Trigonal MnFePdNi from first principles

The starting structure is that of MnFe3 (P-6m2), with 1/3 of the Fe replaced by Pd and 1/3 of the Fe replaced by Ni in one ordered arrangement.

The geometry is from PBEsol (VASP, 500 eV cutoff) under symmetry constraints. Values from the machine-learned potential MACE-MPA-0 follow a separate relaxation.

Computing times, on virtual CPUs of a shared server
Method | k-points | One run
PBEsol (VASP) | 18×18×5 | 1.8 min on 2 CPUs
r2SCAN (VASP) | 18×18×5 | 5.2 min on 2 CPUs
MACE-MPA-0 | n/a | under 1 s on 1 CPU
One run is the wall time to compute the 4-atom cell from scratch, at fixed geometry with those k-points, plus any analysis of its bands, orbitals and charges, which differs between methods.

The properties listed below are for a state with no moment on Fe, Mn or Ni. The formation energy's elemental references include antiferromagnetic fcc Mn. The plasma energy is the unscreened one, from the bands' slopes on the Fermi surface, which was sampled on a fine grid of its own, and not on the k-mesh. It is not the plasmon's energy, which is shifted by transitions between bands. Among metals that have been measured, Drude fits to optical data mostly come within 10% of such values for simple and noble metals. They are up to about 40% lower for transition metals and their compounds, and lower still for strongly correlated ones. The mean over directions is a root mean square, and can be far from the value in any one direction: here the values in the basal plane and along c differ by a factor of up to 1.6. The product ρλ of resistivity and mean free path follows from the Fermi surface alone, which was sampled on a fine grid of its own, and not on the k-mesh. It assumes one mean free path λ for all electrons, and gives neither ρ nor λ by itself. The smaller it is, the less resistivity a thin film's or wire's surfaces add. As a guide to real films it is rough: among metals that have been measured, fits to resistivity against thickness match it for some, and are larger for most, at times tenfold. The mean over directions is a harmonic one, and can be far from the value in any one direction: here the values in the basal plane and along c differ by a factor of up to 2.2.

data_MnFePdNi
_symmetry_space_group_name_H-M 'P3m1'
_symmetry_Int_Tables_number 156
_cell_length_a 2.55
_cell_length_b 2.55
_cell_length_c 8.071
_cell_angle_alpha 90
_cell_angle_beta 90
_cell_angle_gamma 120
loop_
_atom_site_label
_atom_site_fract_x
_atom_site_fract_y
_atom_site_fract_z
Mn1 0.3333 0.6667 0.0058
Fe1 0 0 0.2274
Ni1 0 0 0.7698
Pd1 0.3333 0.6667 0.497

Property | PBEsol | MACE-MPA-0
Formation energy (eV/atom) | 0.068 | 0.075
Volume per atom (Å³) | 11.36 | 12.45
Drude plasma energy (mean over directions), in eV | 5.34 | n/a
Resistivity times mean free path, ρλ (mean over directions), in 10⁻¹⁶ Ω m² | 5.95 | n/a

It has no band gap in PBEsol, and the states at the Fermi level are mainly Ni d, Fe d and Mn d.

At 0 K, MACE-MPA-0 finds no imaginary vibration in a supercell of 64 atoms. In PBEsol it is unstable against its elements.